Monoclinic SbSeS from first principles

This crystal was built from BiSeS (C2/m; itself made from BiS2 by substitution) by replacing Bi by Sb.

How was it computed?
Structure relaxed by PBE+D3(BJ) in the program GPAW. Also run on that structure: the hybrid HSE06@PBE (GPAW). Relaxed separately: the machine-learned potential PET-OMat-S+D3(BJ).

Computing times, on virtual CPUs of a shared server
Method | k-points | One run
PBE+D3(BJ) (GPAW) | 7×7×7 | 10 min on 8 CPUs
r2SCAN (VASP) | 7×7×7 | not given
HSE06@PBE (GPAW) | 4×4×4 | 31 min on 8 CPUs
PET-OMat-S+D3(BJ) | n/a | under 1 s on 1 CPU
One run is the wall time to compute the 12-atom cell from scratch, at fixed geometry with those k-points, plus any analysis of its bands, orbitals and charges, which differs between methods.

The HSE06@PBE k-mesh misses a band edge, which was reached by a step of 0.24 eV along the PBE+D3(BJ) bands. The formation energy's elemental references include the S8 molecule.

Where are the atoms?
The crystal is monoclinic (C2/m). Its primitive cell in fractional coordinates:
a, b, c = 3.975, 8.152, 9.484 Å; α, β, γ = 79.59°, 102.1°, 104.11°
S 0.7869 0.4255 0.1483
S 0.9216 0.8831 0.9601
S 0.2131 0.5745 0.8517
S 0.0784 0.1169 0.0399
Se 0.3436 0.0198 0.6674
Se 0.0335 0.6379 0.429
Se 0.6564 0.9802 0.3326
Se 0.9665 0.3621 0.571
Sb 0.3069 0.2052 0.4085
Sb 0.3841 0.6695 0.0987
Sb 0.6159 0.3305 0.9013
Sb 0.6931 0.7948 0.5915

What is known of its stability?
At 0 K, PET-OMat-S+D3(BJ) finds no imaginary vibration in a supercell of 24 atoms.

What does the calculation predict?
Band gap (eV): PBE+D3(BJ) gives 0.61, HSE06@PBE gives 1.15
Formation energy (eV/atom): PBE+D3(BJ) gives −0.277, PET-OMat-S+D3(BJ) gives −0.274
Volume per atom (Å³): PBE+D3(BJ) gives 24.06, PET-OMat-S+D3(BJ) gives 24.17
Bulk modulus (GPa): PET-OMat-S+D3(BJ) gives 36

In PBE+D3(BJ) the gap is indirect; the valence edge is mainly Se p.